Relaxed structures: CsYbBr3

In CsYbBr3, one Br atom in 24 was replaced by Cl or Se. All runs used one cell of 40 atoms, in which the atoms and the lattice relaxed.

CsYbBr3 (Pm-3m), relaxed in HSE06:
{"group": "Pm-3m", "cell": {"a": 5.789}, "sites": [["Br", "3c", 0, 0.5, 0.5], ["Cs", "1a", 0, 0, 0], ["Yb", "1b", 0.5, 0.5, 0.5]]}

CsYbBr3 (Pm-3m), relaxed in PBEsol:
{"group": "Pm-3m", "cell": {"a": 5.634}, "sites": [["Br", "3c", 0, 0.5, 0.5], ["Cs", "1a", 0, 0, 0], ["Yb", "1b", 0.5, 0.5, 0.5]]}

CsYbBr3 (Pm-3m), relaxed in r2SCAN:
{"group": "Pm-3m", "cell": {"a": 5.708}, "sites": [["Br", "3c", 0, 0.5, 0.5], ["Cs", "1a", 0, 0, 0], ["Yb", "1b", 0.5, 0.5, 0.5]]}

Cl substituting for Br in CsYbBr3 (Pm-3m), 1 in 24, relaxed in HSE06:
{"group": "P4/mmm", "cell": {"a": 11.583, "c": 11.504}, "sites": [["Br", "1b", 0, 0, 0.5], ["Br", "1c", 0.5, 0.5, 0], ["Br", "1d", 0.5, 0.5, 0.5], ["Br", "2e", 0, 0.5, 0.5], ["Br", "2f", 0, 0.5, 0], ["Br", "8s", 0, 0.2498, 0.2469], ["Br", "8t", 0.2499, 0.5, 0.2501], ["Cl", "1a", 0, 0, 0], ["Cs", "4j", 0.2505, 0.2505, 0], ["Cs", "4k", 0.2478, 0.2478, 0.5], ["Yb", "2g", 0, 0, 0.2415], ["Yb", "2h", 0.5, 0.5, 0.2504], ["Yb", "4i", 0, 0.5, 0.2497]]}

Cl substituting for Br in CsYbBr3 (Pm-3m), 1 in 24, relaxed in PBEsol:
{"group": "P4/mmm", "cell": {"a": 11.272, "c": 11.196}, "sites": [["Br", "1b", 0, 0, 0.5], ["Br", "1c", 0.5, 0.5, 0], ["Br", "1d", 0.5, 0.5, 0.5], ["Br", "2e", 0, 0.5, 0.5], ["Br", "2f", 0, 0.5, 0], ["Br", "8s", 0, 0.2498, 0.2466], ["Br", "8t", 0.2499, 0.5, 0.2504], ["Cl", "1a", 0, 0, 0], ["Cs", "4j", 0.2501, 0.2501, 0], ["Cs", "4k", 0.2485, 0.2485, 0.5], ["Yb", "2g", 0, 0, 0.2416], ["Yb", "2h", 0.5, 0.5, 0.2502], ["Yb", "4i", 0, 0.5, 0.2498]]}

Cl substituting for Br in CsYbBr3 (Pm-3m), 1 in 24, relaxed in r2SCAN:
{"group": "P4/mmm", "cell": {"a": 11.418, "c": 11.342}, "sites": [["Br", "1b", 0, 0, 0.5], ["Br", "1c", 0.5, 0.5, 0], ["Br", "1d", 0.5, 0.5, 0.5], ["Br", "2e", 0, 0.5, 0.5], ["Br", "2f", 0, 0.5, 0], ["Br", "8s", 0, 0.2498, 0.2467], ["Br", "8t", 0.2499, 0.5, 0.2503], ["Cl", "1a", 0, 0, 0], ["Cs", "4j", 0.25, 0.25, 0], ["Cs", "4k", 0.2484, 0.2484, 0.5], ["Yb", "2g", 0, 0, 0.2417], ["Yb", "2h", 0.5, 0.5, 0.2502], ["Yb", "4i", 0, 0.5, 0.2497]]}
